EuCdSTe (R3m)

EuCdSTe was derived from PbCdSTe (R3m; itself made from PbTe by substitution) by replacing Pb by Eu.

How was it computed?
Our DFT code relaxed the cell in PBE, with our DFT code's soft PAW datasets, plane waves to 420 eV, Gaussian smearing of 0.1 eV. That geometry also served for revPBE+U (VASP; U = 6 eV on Eu f). A copy was also relaxed with the machine-learned potential PET-OMat-S.

Computing times, on virtual CPUs of a shared Intel Xeon (Granite Rapids) server
Method | k-points | One run
PBE (our DFT code) | 10×10×10 | 3.3 min on 2 CPUs
revPBE+U (VASP) | 10×10×10 | not given
SCAN (VASP) | 10×10×10 | not given
HSE06 (our DFT code) | 6×6×6 | 3.4 min on 4 CPUs
PET-OMat-S | n/a | under 1 s on 1 CPU
One run is the wall time to compute the 4-atom cell from scratch, at fixed geometry with those k-points, plus any analysis of its bands, orbitals and charges, which differs between methods.

A machine-learned potential finds that this structure, once disturbed, distorts and gains at least 85 meV per atom. Spin-orbit coupling is left out of the properties listed below, though the crystal holds Te. The formation energy's elemental references include the S8 molecule. PBE: Without U the 4f levels lie too near the Fermi level. revPBE+U: An open 4f shell can settle in one of several states. Bulk EuCdSTe was computed with parallel spins. At its relaxed geometry under PBE, the lower of two antiparallel starts ends within 15 meV per magnetic atom, so the true order is left open.

Where are the atoms?
The crystal is trigonal, R3m (No. 160, hexagonal axes), with a = 4.355 Å, c = 20.396 Å. Its sites are S 3a (0, 0, 0.4985); Cd 3a (0, 0, 0.2467); Te 3a (0, 0, 0.9900); Eu 3a (0, 0, 0.7648).

What does the calculation predict?
Band gap (eV): PBE gives 0.00, revPBE+U gives 0.73
Formation energy (eV/atom): PBE gives −1.104, PET-OMat-S gives −1.109
Spin moment per atom (μB): PBE gives 1.75, revPBE+U gives 1.75
Volume per atom (Å³): PBE gives 27.92, PET-OMat-S gives 27.95

It has no band gap in PBE, and the states at the Fermi level are mainly Eu f.

What is known of its stability?
At 0 K, PBE finds no imaginary vibration at the zone centre, though PET-OMat-S finds it unstable against strain.